Relaxed structures: PtSn2

In PtSn2, every Sn atom was replaced by Si, Ge, Sb or Pb. Each began in the structure of PtSn2, and the atoms and the lattice relaxed within its symmetry.

PtSn2 (Fm-3m), relaxed in rMS-RPBEl (VASP):
{"group": "Fm-3m", "cell": {"a": 6.467}, "sites": [["Pt", "4a", 0, 0, 0], ["Sn", "8c", 0.25, 0.25, 0.25]]}

PtSn2 (Fm-3m), relaxed in HSE12s+SOC (our DFT code):
{"group": "Fm-3m", "cell": {"a": 6.442}, "sites": [["Pt", "4a", 0, 0, 0], ["Sn", "8c", 0.25, 0.25, 0.25]]}

PtSi2 (Fm-3m), relaxed in optB86b-vdW (VASP):
{"group": "Fm-3m", "cell": {"a": 5.8}, "sites": [["Pt", "4a", 0, 0, 0], ["Si", "8c", 0.25, 0.25, 0.25]]}

PtSi2 (Fm-3m), relaxed in rMS-RPBEl (VASP):
{"group": "Fm-3m", "cell": {"a": 5.77}, "sites": [["Pt", "4a", 0, 0, 0], ["Si", "8c", 0.25, 0.25, 0.25]]}

PtSi2 (Fm-3m), relaxed in HSE12s+SOC (our DFT code):
{"group": "Fm-3m", "cell": {"a": 5.734}, "sites": [["Pt", "4a", 0, 0, 0], ["Si", "8c", 0.25, 0.25, 0.25]]}

PtGe2 (Fm-3m), relaxed in optB86b-vdW (VASP):
{"group": "Fm-3m", "cell": {"a": 6.048}, "sites": [["Ge", "8c", 0.25, 0.25, 0.25], ["Pt", "4a", 0, 0, 0]]}

PtGe2 (Fm-3m), relaxed in rMS-RPBEl (VASP):
{"group": "Fm-3m", "cell": {"a": 6.009}, "sites": [["Ge", "8c", 0.25, 0.25, 0.25], ["Pt", "4a", 0, 0, 0]]}

PtGe2 (Fm-3m), relaxed in SCAN (GPAW):
{"group": "Fm-3m", "cell": {"a": 5.944}, "sites": [["Ge", "8c", 0.25, 0.25, 0.25], ["Pt", "4a", 0, 0, 0]]}

PtGe2 (Fm-3m), relaxed in HSE12s+SOC (our DFT code):
{"group": "Fm-3m", "cell": {"a": 5.991}, "sites": [["Ge", "8c", 0.25, 0.25, 0.25], ["Pt", "4a", 0, 0, 0]]}

PtSb2 (Fm-3m), relaxed in optB86b-vdW (VASP):
{"group": "Fm-3m", "cell": {"a": 6.608}, "sites": [["Pt", "4a", 0, 0, 0], ["Sb", "8c", 0.25, 0.25, 0.25]]}

PtSb2 (Fm-3m), relaxed in rMS-RPBEl (VASP):
{"group": "Fm-3m", "cell": {"a": 6.568}, "sites": [["Pt", "4a", 0, 0, 0], ["Sb", "8c", 0.25, 0.25, 0.25]]}

PtSb2 (Fm-3m), relaxed in SCAN (GPAW):
{"group": "Fm-3m", "cell": {"a": 6.542}, "sites": [["Pt", "4a", 0, 0, 0], ["Sb", "8c", 0.25, 0.25, 0.25]]}

PtSb2 (Fm-3m), relaxed in HSE12s+SOC (our DFT code):
{"group": "Fm-3m", "cell": {"a": 6.564}, "sites": [["Pt", "4a", 0, 0, 0], ["Sb", "8c", 0.25, 0.25, 0.25]]}

PtPb2 (Fm-3m), relaxed in optB86b-vdW (VASP):
{"group": "Fm-3m", "cell": {"a": 6.77}, "sites": [["Pb", "8c", 0.25, 0.25, 0.25], ["Pt", "4a", 0, 0, 0]]}

PtPb2 (Fm-3m), relaxed in rMS-RPBEl (VASP):
{"group": "Fm-3m", "cell": {"a": 6.739}, "sites": [["Pb", "8c", 0.25, 0.25, 0.25], ["Pt", "4a", 0, 0, 0]]}

PtPb2 (Fm-3m), relaxed in HSE12s+SOC (our DFT code):
{"group": "Fm-3m", "cell": {"a": 6.705}, "sites": [["Pb", "8c", 0.25, 0.25, 0.25], ["Pt", "4a", 0, 0, 0]]}

PtGe2 (Fm-3m), held on the lattice of PtSn2, relaxed in optB86b-vdW (VASP):
{"group": "Fm-3m", "cell": {"a": 6.507}, "sites": [["Ge", "8c", 0.25, 0.25, 0.25], ["Pt", "4a", 0, 0, 0]]}

PtGe2 (Fm-3m), held on the lattice of PtSn2, relaxed in rMS-RPBEl (VASP):
{"group": "Fm-3m", "cell": {"a": 6.467}, "sites": [["Ge", "8c", 0.25, 0.25, 0.25], ["Pt", "4a", 0, 0, 0]]}

PtGe2 (Fm-3m), held on the lattice of PtSn2, relaxed in SCAN (GPAW):
{"group": "Fm-3m", "cell": {"a": 6.412}, "sites": [["Ge", "8c", 0.25, 0.25, 0.25], ["Pt", "4a", 0, 0, 0]]}

PtGe2 (Fm-3m), held on the lattice of PtSn2, relaxed in HSE12s+SOC (our DFT code):
{"group": "Fm-3m", "cell": {"a": 6.442}, "sites": [["Ge", "8c", 0.25, 0.25, 0.25], ["Pt", "4a", 0, 0, 0]]}
